Relaxed structures: Ca2RhCuGa

In Ca2RhCuGa, every Cu atom was replaced by Pd or Ag. Each began in the structure of Ca2RhCuGa, and the atoms and the lattice relaxed within its symmetry.

Ca2RhCuGa (Imm2), relaxed in GAM (VASP):
{"group": "Imm2", "cell": {"a": 4.291, "b": 8.971, "c": 5.718}, "sites": [["Ca", "4d", 0, 0.299, 0.0022], ["Cu", "2a", 0, 0, 0.2537], ["Ga", "2b", 0, 0.5, 0.4907], ["Rh", "2a", 0, 0, 0.7455]]}

Ca2RhPdGa (Imm2), relaxed in PBEsol (our DFT code):
{"group": "Imm2", "cell": {"a": 4.091, "b": 8.737, "c": 5.705}, "sites": [["Ca", "4d", 0, 0.3012, 0.0006], ["Ga", "2b", 0, 0.5, 0.4878], ["Pd", "2a", 0, 0, 0.2576], ["Rh", "2a", 0, 0, 0.7477]]}

Ca2RhPdGa (Imm2), relaxed in GAM (VASP):
{"group": "Imm2", "cell": {"a": 4.184, "b": 8.871, "c": 6.048}, "sites": [["Ca", "4d", 0, 0.2979, 0.0019], ["Ga", "2b", 0, 0.5, 0.4869], ["Pd", "2a", 0, 0, 0.2528], ["Rh", "2a", 0, 0, 0.7509]]}

Ca2RhPdGa (Imm2), relaxed in HISS (our DFT code):
{"group": "Imm2", "cell": {"a": 4.036, "b": 8.948, "c": 5.889}, "sites": [["Ca", "4d", 0, 0.3021, 0.0019], ["Ga", "2b", 0, 0.5, 0.4841], ["Pd", "2a", 0, 0, 0.2524], ["Rh", "2a", 0, 0, 0.7541]]}

Ca2RhPdGa (Imm2), relaxed in HSE06 (our DFT code):
{"group": "Imm2", "cell": {"a": 4.07, "b": 8.93, "c": 5.844}, "sites": [["Ca", "4d", 0, 0.3015, 0.0015], ["Ga", "2b", 0, 0.5, 0.4849], ["Pd", "2a", 0, 0, 0.2549], ["Rh", "2a", 0, 0, 0.7516]]}

Ca2RhAgGa (Imm2), relaxed in PBEsol (our DFT code):
{"group": "Imm2", "cell": {"a": 4.244, "b": 8.927, "c": 5.663}, "sites": [["Ag", "2a", 0, 0, 0.2623], ["Ca", "4d", 0, 0.3017, 0.004], ["Ga", "2b", 0, 0.5, 0.4714], ["Rh", "2a", 0, 0, 0.7527]]}

Ca2RhAgGa (Imm2), relaxed in GAM (VASP):
{"group": "Imm2", "cell": {"a": 4.37, "b": 9.111, "c": 5.991}, "sites": [["Ag", "2a", 0, 0, 0.2634], ["Ca", "4d", 0, 0.2965, 0.005], ["Ga", "2b", 0, 0.5, 0.4684], ["Rh", "2a", 0, 0, 0.7525]]}

Ca2RhAgGa (Imm2), relaxed in HISS (our DFT code):
{"group": "Imm2", "cell": {"a": 4.269, "b": 9.08, "c": 5.804}, "sites": [["Ag", "2a", 0, 0, 0.2622], ["Ca", "4d", 0, 0.3021, 0.0046], ["Ga", "2b", 0, 0.5, 0.4628], ["Rh", "2a", 0, 0, 0.7601]]}

Ca2RhAgGa (Imm2), relaxed in HSE06 (our DFT code):
{"group": "Imm2", "cell": {"a": 4.279, "b": 9.084, "c": 5.787}, "sites": [["Ag", "2a", 0, 0, 0.2631], ["Ca", "4d", 0, 0.3018, 0.0045], ["Ga", "2b", 0, 0.5, 0.4642], ["Rh", "2a", 0, 0, 0.7581]]}

Ca2RhAgGa (Imm2), held on the lattice of Ca2RhCuGa, relaxed in r2SCAN (our DFT code):
{"group": "Imm2", "cell": {"a": 4.174, "b": 9.015, "c": 5.452}, "sites": [["Ag", "2a", 0, 0, 0.262], ["Ca", "4d", 0, 0.3015, 0.003], ["Ga", "2b", 0, 0.5, 0.4752], ["Rh", "2a", 0, 0, 0.7512]]}

Ca2RhAgGa (Imm2), held on the lattice of Ca2RhCuGa, relaxed in PBEsol (our DFT code):
{"group": "Imm2", "cell": {"a": 4.155, "b": 8.909, "c": 5.404}, "sites": [["Ag", "2a", 0, 0, 0.2613], ["Ca", "4d", 0, 0.3011, 0.0034], ["Ga", "2b", 0, 0.5, 0.4771], ["Rh", "2a", 0, 0, 0.7491]]}

Ca2RhAgGa (Imm2), held on the lattice of Ca2RhCuGa, relaxed in GAM (VASP):
{"group": "Imm2", "cell": {"a": 4.291, "b": 8.972, "c": 5.717}, "sites": [["Ag", "2a", 0, 0, 0.2632], ["Ca", "4d", 0, 0.2966, 0.0039], ["Ga", "2b", 0, 0.5, 0.4746], ["Rh", "2a", 0, 0, 0.7486]]}

Ca2RhAgGa (Imm2), held on the lattice of Ca2RhCuGa, relaxed in HISS (our DFT code):
{"group": "Imm2", "cell": {"a": 4.175, "b": 9.056, "c": 5.568}, "sites": [["Ag", "2a", 0, 0, 0.2622], ["Ca", "4d", 0, 0.302, 0.0036], ["Ga", "2b", 0, 0.5, 0.4697], ["Rh", "2a", 0, 0, 0.7553]]}

Ca2RhAgGa (Imm2), held on the lattice of Ca2RhCuGa, relaxed in HSE06 (our DFT code):
{"group": "Imm2", "cell": {"a": 4.188, "b": 9.062, "c": 5.547}, "sites": [["Ag", "2a", 0, 0, 0.2627], ["Ca", "4d", 0, 0.3018, 0.0035], ["Ga", "2b", 0, 0.5, 0.4709], ["Rh", "2a", 0, 0, 0.7538]]}
